Relaxed structures: TaNbSb2

The Nb and Ta atoms of TaNbSb2 were arranged in different patterns on the sites that they share. All patterns used one cell of 16 atoms with 8 of these sites, and the atoms and the lattice relaxed.

TaNbSb2 (P1), Cm order, relaxed in PBEsol (VASP):
16
Lattice="-2.6152 6.0409 -0.0001 5.2328 0.0013 5.2351 5.2322 -0.0008 -5.2299" pbc="T T T"
Sb 3.928 3.997 -3.917
Ta 5.237 0.022 -2.608
Sb 2.619 0.973 -2.608
Nb 3.934 3.036 -1.306
Sb 1.316 3.992 -1.306
Sb 6.545 3.997 -1.299
Nb 2.625 0.015 0.003
Ta 7.854 0.023 0.009
Sb 0.01 0.974 0
Sb 5.236 0.974 0.009
Ta 1.311 3.041 1.316
Nb 6.55 3.037 1.312
Sb 3.933 3.992 1.312
Nb 5.241 0.015 2.621
Sb 2.627 0.975 2.618
Ta 3.927 3.042 3.934

TaNbSb2 (P1), P1 order, relaxed in PBEsol (VASP):
16
Lattice="-2.6142 6.0408 -0.0011 5.2322 0.001 5.2345 5.2329 0.0013 -5.2306" pbc="T T T"
Sb 3.931 3.994 -3.921
Nb 5.248 0.015 -2.605
Sb 2.632 0.974 -2.612
Ta 3.931 3.049 -1.305
Sb 1.314 3.992 -1.306
Sb 6.549 3.998 -1.303
Nb 2.615 0.015 0
Ta 7.846 0.024 0.002
Sb 0.002 0.973 0.011
Sb 5.229 0.976 0.007
Nb 1.314 3.036 1.31
Nb 6.549 3.032 1.314
Sb 3.932 3.998 1.313
Ta 5.246 0.024 2.626
Sb 2.626 0.975 2.614
Ta 3.933 3.042 3.929
